Computed properties of Bi3SbSe3 (P21/m)

The starting structure is a calculated one from the Alexandria database (agm005959283).

HSE06: hybrid DFT (VASP), gave the structure
r2SCAN: meta-GGA DFT (VASP), relaxed for itself
PET-OMAD-S: machine-learned potential, relaxed for itself

Computing times, on virtual CPUs of a shared Intel Xeon server
Method | k-points | One run
HSE06 (VASP) | 2×3×1 | 5.6 min on 8 CPUs
r2SCAN (VASP) | 3×6×2 | 3.9 min on 4 CPUs
TPSS (VASP) | 3×6×2 | 9.4 min on 1 CPU
ωB97X (VASP) | 2×3×1 | 5.8 min on 8 CPUs
PET-OMAD-S | n/a | under 1 s on 1 CPU
One run is the wall time to compute the 14-atom cell from scratch, at fixed geometry with those k-points, plus any analysis of its bands, orbitals and charges, which differs between methods. Semilocal runs correct the energies, forces and stresses of HSE06 (VASP) for a coarse k-mesh, and a single run's time leaves them out.

Spin-orbit coupling is left out of the properties listed below, though the crystal holds Bi and Sb. The HSE06 k-mesh is coarse, which can put its gap about 0.1 eV off.

{"space_group": "P21/m (No. 11)", "abc_angstrom": [9.005, 4.232, 12.266], "angles": [90, 91.93, 90], "sites": [["Se", "2e", 0.8921, 0.25, 0.1265], ["Se", "2e", 0.1313, 0.75, 0.3636], ["Se", "2e", 0.4152, 0.25, 0.6192], ["Sb", "2e", 0.385, 0.25, 0.1189], ["Bi", "2e", 0.0946, 0.75, 0.1441], ["Bi", "2e", 0.3895, 0.25, 0.8444], ["Bi", "2e", 0.3552, 0.25, 0.3722]]}

Property | HSE06 | r2SCAN | PET-OMAD-S
Band gap (eV) | 0.83 | 0.65 | n/a
Formation energy (eV/atom) | −0.227 | −0.239 | −0.203
Volume per atom (Å³) | 33.37 | 33.43 | 31.56
Bulk modulus (GPa) | n/a | n/a | 25
Harmonic-mean electron mass (m_e) | n/a | 0.129 | n/a
Harmonic-mean hole mass (m_e) | n/a | 0.19 | n/a

ωB97X typically makes a semiconductor's gap 4.2 eV too wide. The hybrid ωB97X in the program VASP disagrees on the band gap, giving 4.26 eV. The tight-binding model GFN1-xTB has no result, as it relaxes the crystal to another structure.

At 0 K, PET-OMAD-S finds no imaginary vibration in a supercell of 28 atoms.